Relaxed structures: Y2BiO2

In Y2BiO2, one Bi atom in 5 was replaced by Ge, In or Sn. All runs used one cell of 25 atoms, in which the atoms and the lattice relaxed.

Ge substituting for Bi in Y2BiO2 (I4/mmm), 1 in 5, relaxed in r2SCAN:
{"group": "I4/m", "cell": {"a": 8.591, "c": 13.536}, "sites": [["Bi", "8h", 0.1122, 0.6909, 0.5], ["Ge", "2a", 0, 0, 0], ["O", "4d", 0, 0.5, 0.25], ["O", "16i", 0.1005, 0.1993, 0.2536], ["Y", "4e", 0, 0, 0.3353], ["Y", "16i", 0.0972, 0.7034, 0.1689]]}

Ge substituting for Bi in Y2BiO2 (I4/mmm), 1 in 5, relaxed in PBEsol:
{"group": "I4/m", "cell": {"a": 8.52, "c": 13.398}, "sites": [["Bi", "8h", 0.1099, 0.6912, 0.5], ["Ge", "2a", 0, 0, 0], ["O", "4d", 0, 0.5, 0.25], ["O", "16i", 0.1005, 0.1994, 0.2535], ["Y", "4e", 0, 0, 0.3356], ["Y", "16i", 0.0972, 0.7033, 0.1683]]}

Ge substituting for Bi in Y2BiO2 (I4/mmm), 1 in 5, relaxed in HSE06:
{"group": "I4/m", "cell": {"a": 8.575, "c": 13.552}, "sites": [["Bi", "8h", 0.1119, 0.6896, 0.5], ["Ge", "2a", 0, 0, 0], ["O", "4d", 0, 0.5, 0.25], ["O", "16i", 0.1004, 0.1993, 0.2536], ["Y", "4e", 0, 0, 0.3347], ["Y", "16i", 0.0973, 0.7033, 0.1696]]}

In substituting for Bi in Y2BiO2 (I4/mmm), 1 in 5, relaxed in r2SCAN:
{"group": "I4/m", "cell": {"a": 8.605, "c": 13.753}, "sites": [["Bi", "8h", 0.1075, 0.683, 0.5], ["In", "2a", 0, 0, 0], ["O", "4d", 0, 0.5, 0.25], ["O", "16i", 0.1008, 0.1992, 0.2558], ["Y", "4e", 0, 0, 0.3356], ["Y", "16i", 0.0963, 0.7043, 0.1711]]}

In substituting for Bi in Y2BiO2 (I4/mmm), 1 in 5, relaxed in PBEsol:
{"group": "I4/m", "cell": {"a": 8.541, "c": 13.557}, "sites": [["Bi", "8h", 0.107, 0.6867, 0.5], ["In", "2a", 0, 0, 0], ["O", "4d", 0, 0.5, 0.25], ["O", "16i", 0.1005, 0.1994, 0.2545], ["Y", "4e", 0, 0, 0.3353], ["Y", "16i", 0.0972, 0.7033, 0.1699]]}

In substituting for Bi in Y2BiO2 (I4/mmm), 1 in 5, relaxed in HSE06:
{"group": "I4/m", "cell": {"a": 8.589, "c": 13.796}, "sites": [["Bi", "8h", 0.1031, 0.6786, 0.5], ["In", "2a", 0, 0, 0], ["O", "4d", 0, 0.5, 0.25], ["O", "16i", 0.1011, 0.1992, 0.2564], ["Y", "4e", 0, 0, 0.3351], ["Y", "16i", 0.0957, 0.7047, 0.172]]}

Sn substituting for Bi in Y2BiO2 (I4/mmm), 1 in 5, relaxed in r2SCAN:
{"group": "I4/m", "cell": {"a": 8.615, "c": 13.627}, "sites": [["Bi", "8h", 0.1116, 0.6921, 0.5], ["O", "4d", 0, 0.5, 0.25], ["O", "16i", 0.1004, 0.1994, 0.2536], ["Sn", "2a", 0, 0, 0], ["Y", "4e", 0, 0, 0.3345], ["Y", "16i", 0.0976, 0.7028, 0.1699]]}

Sn substituting for Bi in Y2BiO2 (I4/mmm), 1 in 5, relaxed in PBEsol:
{"group": "I4/m", "cell": {"a": 8.542, "c": 13.48}, "sites": [["Bi", "8h", 0.1083, 0.6926, 0.5], ["O", "4d", 0, 0.5, 0.25], ["O", "16i", 0.1005, 0.1995, 0.2533], ["Sn", "2a", 0, 0, 0], ["Y", "4e", 0, 0, 0.3347], ["Y", "16i", 0.0977, 0.7026, 0.1691]]}

Sn substituting for Bi in Y2BiO2 (I4/mmm), 1 in 5, relaxed in HSE06:
{"group": "I4/m", "cell": {"a": 8.596, "c": 13.641}, "sites": [["Bi", "8h", 0.1105, 0.6911, 0.5], ["O", "4d", 0, 0.5, 0.25], ["O", "16i", 0.1004, 0.1994, 0.2536], ["Sn", "2a", 0, 0, 0], ["Y", "4e", 0, 0, 0.3339], ["Y", "16i", 0.0977, 0.7027, 0.1705]]}
